Relaxed structures: Cu2ZnSnSe4

The amount of Ge in Cu2ZnSnSe4 was varied, by putting it in place of one Se atom in cells of 32, 16 and 8 atoms. In each cell the atoms and the lattice relaxed.

Cu2ZnSnSe4 (I-42m), relaxed in PBEsol+D3(BJ) (GPAW):
{"group": "I-42m", "cell": {"a": 5.603, "c": 11.205}, "sites": [["Cu", "4d", 0, 0.5, 0.25], ["Se", "8i", 0.2392, 0.2392, 0.8644], ["Sn", "2b", 0, 0, 0.5], ["Zn", "2a", 0, 0, 0]]}

Cu2ZnSnSe4 (I-42m), relaxed in MS-B86bl (VASP):
{"group": "I-42m", "cell": {"a": 5.721, "c": 11.455}, "sites": [["Cu", "4d", 0, 0.5, 0.25], ["Se", "8i", 0.2412, 0.2412, 0.8647], ["Sn", "2b", 0, 0, 0.5], ["Zn", "2a", 0, 0, 0]]}

Ge substituting for Se in Cu2ZnSnSe4 (I-42m), 6.25% Ge, relaxed in r2SCAN (our DFT code):
32
Lattice="5.6948 -5.6948 -0.0238 -5.6515 -5.6515 0 -5.6497 -0.0019 -11.4655" pbc="T T T"
Sn -2.765 -2.886 -11.47
Zn 0.036 -5.688 -11.42
Se -4.253 -7.05 -9.98
Se -6.977 -4.326 -9.961
Se -1.317 -4.335 -9.876
Se -4.25 -1.401 -9.946
Cu -5.566 -8.514 -8.582
Cu -8.446 -5.684 -8.615
Cu -2.789 -5.737 -8.582
Cu -5.62 -2.857 -8.615
Se -4.125 -9.938 -7.295
Se -7.075 -7.156 -7.295
Se -1.365 -7.178 -7.295
Se -4.147 -4.228 -7.295
Zn -2.759 -8.544 -5.823
Sn -5.657 -5.646 -5.761
Sn -0.1 -5.551 -5.663
Zn -2.804 -2.848 -5.72
Se -4.157 -7.147 -4.264
Se 1.49 -7.142 -4.296
Se -1.414 -9.889 -4.225
Ge -1.546 -4.105 -4.01
Cu 0.059 -8.476 -2.928
Cu 2.824 -5.71 -2.928
Cu -2.879 -5.672 -2.842
Cu 0.021 -2.773 -2.842
Se -1.353 -7.038 -1.602
Se 1.387 -4.299 -1.602
Se -4.342 -4.277 -1.518
Se -1.375 -1.309 -1.518
Zn 0.029 -5.68 -0.064
Sn -2.815 -2.836 0.001

Ge substituting for Se in Cu2ZnSnSe4 (I-42m), 6.25% Ge, relaxed in PBEsol (our DFT code):
32
Lattice="5.6632 -5.6632 -0.026 -5.6304 -5.6304 0 -5.6209 -0.0095 -11.3442" pbc="T T T"
Zn 0.034 -5.665 -11.299
Sn -8.422 -2.839 -11.343
Se -4.246 -7.015 -9.856
Se -6.933 -4.327 -9.826
Se -4.234 -1.397 -9.825
Se -1.301 -4.33 -9.747
Cu -5.539 -8.485 -8.498
Cu -8.409 -5.673 -8.528
Cu -2.776 -5.722 -8.498
Cu -5.588 -2.852 -8.528
Se -4.106 -9.899 -7.233
Se -1.362 -7.155 -7.233
Se -7.051 -7.149 -7.24
Se -4.112 -4.21 -7.24
Zn -2.75 -8.511 -5.765
Sn -5.636 -5.625 -5.702
Zn -2.794 -2.837 -5.672
Sn -0.112 -5.519 -5.595
Se -1.426 -9.835 -4.158
Se -4.13 -7.131 -4.213
Se 1.488 -7.119 -4.238
Ge -1.555 -4.075 -3.921
Cu 0.045 -8.433 -2.903
Cu 2.803 -5.676 -2.903
Cu -2.898 -5.659 -2.801
Cu 0.028 -2.732 -2.801
Se -1.345 -6.989 -1.616
Se 1.358 -4.285 -1.616
Se -4.344 -4.266 -1.525
Se -1.365 -1.287 -1.525
Zn 0.022 -5.653 -0.065
Sn 2.874 -2.874 -0.014

Ge substituting for Se in Cu2ZnSnSe4 (I-42m), 6.25% Ge, relaxed in optPBE-vdW (VASP):
32
Lattice="5.8086 -5.8086 -0.0237 -5.7676 -5.7676 0 -5.7646 -0.003 -11.6417" pbc="T T T"
Zn 0.037 -5.804 -11.597
Sn -8.636 -2.899 -11.636
Sn -2.82 -2.947 -11.649
Se -4.343 -7.192 -10.125
Se -7.116 -4.42 -10.1
Se -4.339 -1.429 -10.095
Se -1.338 -4.429 -10.02
Cu -5.677 -8.692 -8.715
Cu -2.843 -5.859 -8.715
Cu -8.621 -5.806 -8.75
Cu -5.729 -2.914 -8.75
Se -4.211 -10.145 -7.407
Se -7.22 -7.31 -7.416
Se -1.39 -7.324 -7.407
Se -4.226 -4.316 -7.416
Zn -2.812 -8.723 -5.916
Sn -5.774 -5.761 -5.851
Zn -2.859 -2.909 -5.812
Sn -0.105 -5.662 -5.744
Se 1.521 -7.288 -4.363
Se -1.448 -10.087 -4.279
Se -4.24 -7.296 -4.331
Ge -1.585 -4.183 -4.041
Cu 0.053 -8.639 -2.98
Cu 2.871 -5.82 -2.98
Cu -2.95 -5.789 -2.876
Cu 0.022 -2.817 -2.876
Se -1.38 -7.171 -1.638
Se -4.438 -4.359 -1.551
Se 1.403 -4.387 -1.638
Se -1.409 -1.33 -1.551
Zn 0.028 -5.795 -0.064

Ge substituting for Se in Cu2ZnSnSe4 (I-42m), 6.25% Ge, relaxed in HSE06 (our DFT code):
32
Lattice="5.7165 -5.7165 -0.0239 -5.6388 -5.6388 0 -5.6543 0.0154 -11.6339" pbc="T T T"
Zn 0.055 -5.693 -11.588
Sn -2.766 -2.873 -11.631
Sn -8.466 -2.811 -11.625
Se -4.223 -7.055 -10.16
Se -6.99 -4.287 -10.141
Se -1.326 -4.313 -10.067
Se -4.237 -1.402 -10.123
Cu -5.542 -8.502 -8.716
Cu -8.439 -5.656 -8.737
Cu -2.775 -5.736 -8.716
Cu -5.621 -2.839 -8.737
Se -4.116 -9.938 -7.391
Se -1.34 -7.162 -7.391
Se -7.04 -7.122 -7.386
Se -4.155 -4.237 -7.386
Zn -2.726 -8.552 -5.92
Sn -5.647 -5.631 -5.851
Sn -0.081 -5.557 -5.777
Zn -2.807 -2.832 -5.833
Se -4.152 -7.126 -4.351
Se 1.504 -7.143 -4.395
Se -1.369 -9.909 -4.324
Ge -1.521 -4.118 -4.067
Cu 0.093 -8.487 -2.985
Cu 2.848 -5.731 -2.985
Cu -2.898 -5.707 -2.818
Cu 0.068 -2.741 -2.818
Se -1.331 -7.072 -1.584
Se 1.433 -4.307 -1.584
Se -4.32 -4.245 -1.51
Se -1.394 -1.319 -1.51
Zn 0.041 -5.68 -0.054

Ge substituting for Se in Cu2ZnSnSe4 (I-42m), 12.5% Ge, relaxed in r2SCAN (our DFT code):
16
Lattice="-2.8702 2.8702 -5.7473 2.9002 -2.9002 -5.7778 -5.5538 -5.5538 0" pbc="T T T"
Cu -2.665 -5.592 -8.565
Cu 0.039 -2.888 -8.565
Se -4.12 -4.145 -7.327
Se -1.409 -1.434 -7.327
Zn -2.714 -2.839 -5.811
Sn -5.63 0.076 -5.767
Zn -2.85 2.85 -5.719
Sn -0.097 0.097 -5.645
Se -1.346 -4.208 -4.277
Se 1.499 -1.499 -4.339
Se -4.114 -1.439 -4.241
Ge -1.583 1.583 -4.05
Cu -2.727 -5.649 -2.918
Cu 0.095 -2.827 -2.918
Se -4.195 -4.261 -1.603
Se -1.293 -1.359 -1.603

Ge substituting for Se in Cu2ZnSnSe4 (I-42m), 12.5% Ge, relaxed in PBEsol (our DFT code):
16
Lattice="-2.8563 2.8563 -5.6766 2.8823 -2.8823 -5.7028 -5.5413 -5.5413 0" pbc="T T T"
Cu -2.65 -5.559 -8.443
Cu 0.018 -2.891 -8.443
Se -4.115 -4.129 -7.255
Se -1.413 -1.426 -7.255
Zn -2.705 -2.836 -5.743
Sn -5.603 0.062 -5.699
Zn -2.838 2.838 -5.66
Sn -0.11 0.11 -5.558
Se 1.496 -1.496 -4.272
Se -1.358 -4.183 -4.203
Se -4.083 -1.458 -4.172
Ge -1.596 1.596 -3.951
Cu -2.725 -5.629 -2.892
Cu 0.088 -2.817 -2.892
Se -4.198 -4.268 -1.609
Se -1.273 -1.343 -1.609

Ge substituting for Se in Cu2ZnSnSe4 (I-42m), 12.5% Ge, relaxed in optPBE-vdW (VASP):
16
Lattice="-2.9241 2.9241 -5.8231 2.9652 -2.9652 -5.8645 -5.6736 -5.6736 0" pbc="T T T"
Cu -2.705 -5.711 -8.679
Cu 0.038 -2.968 -8.679
Se -4.204 -4.244 -7.441
Se -1.43 -1.47 -7.441
Zn -2.761 -2.912 -5.903
Sn -5.745 0.072 -5.845
Zn -2.908 2.908 -5.792
Sn -0.1 0.1 -5.722
Se 1.533 -1.533 -4.401
Se -1.378 -4.296 -4.332
Se -4.187 -1.487 -4.301
Ge -1.616 1.616 -4.069
Cu -2.787 -5.767 -2.971
Cu 0.094 -2.887 -2.971
Se -4.289 -4.365 -1.633
Se -1.309 -1.384 -1.633

Ge substituting for Se in Cu2ZnSnSe4 (I-42m), 12.5% Ge, relaxed in HSE06 (our DFT code):
16
Lattice="-2.8743 2.8743 -5.7582 2.9508 -2.9508 -5.8352 -5.5624 -5.5624 0" pbc="T T T"
Cu -5.57 -2.798 -8.697
Cu -2.764 0.007 -8.697
Cu -2.604 -5.612 -8.612
Cu 0.049 -2.958 -8.612
Se -4.097 -4.197 -7.357
Se -1.365 -1.465 -7.357
Zn -2.695 -2.868 -5.857
Zn 2.92 -2.92 -5.788
Sn -0.05 0.05 -5.697
Se 1.519 -1.519 -4.371
Se -1.298 -4.264 -4.349
Se -4.134 -1.429 -4.304
Ge -1.537 1.537 -4.088
Se -4.192 -4.274 -1.586
Se -1.288 -1.37 -1.586
Sn -2.78 -2.782 -0.03

Ge substituting for Se in Cu2ZnSnSe4 (I-42m), 25% Ge, relaxed in r2SCAN (our DFT code):
8
Lattice="5.6001 -0.2649 -0.0237 -0.2649 5.6001 0.0237 2.9091 -2.9091 5.8439" pbc="T T T"
Sn 2.559 2.777 0.1
Se 4.196 1.139 1.397
Ge 1.047 4.288 1.685
Cu 2.881 -0.084 2.984
Cu 5.419 2.454 2.984
Se 4.247 -1.653 4.198
Se 6.988 1.089 4.198
Zn 2.708 2.627 5.854

Ge substituting for Se in Cu2ZnSnSe4 (I-42m), 25% Ge, relaxed in PBEsol (our DFT code):
8
Lattice="5.5574 -0.263 -0.0239 -0.263 5.5574 0.0239 2.8867 -2.8867 5.7977" pbc="T T T"
Sn 2.525 2.77 0.109
Se 4.174 1.12 1.379
Ge 1.022 4.272 1.717
Cu 2.885 -0.068 2.967
Cu 5.362 2.409 2.967
Se 4.215 -1.649 4.14
Se 6.943 1.08 4.14
Zn 2.688 2.606 5.796

Ge substituting for Se in Cu2ZnSnSe4 (I-42m), 25% Ge, relaxed in PBEsol+D3(BJ) (GPAW):
8
Lattice="5.4856 -0.2956 -0.0187 -0.2956 5.4856 0.0187 2.8723 -2.8723 5.7592" pbc="T T T"
Sn 2.456 2.734 0.121
Se 4.107 1.083 1.33
Ge 0.967 4.223 1.711
Cu 2.878 -0.082 2.957
Cu 5.272 2.312 2.957
Se 4.183 -1.662 4.111
Se 6.852 1.007 4.111
Zn 2.644 2.546 5.757

Ge substituting for Se in Cu2ZnSnSe4 (I-42m), 25% Ge, relaxed in optPBE-vdW (VASP):
8
Lattice="5.7139 -0.2657 -0.025 -0.2657 5.7139 0.025 2.9651 -2.9651 5.9292" pbc="T T T"
Sn 2.599 2.85 0.105
Se 4.279 1.169 1.402
Ge 1.057 4.391 1.746
Cu 2.955 -0.08 3.028
Cu 5.528 2.493 3.028
Se 4.34 -1.685 4.25
Se 7.134 1.108 4.25
Zn 2.771 2.677 5.934
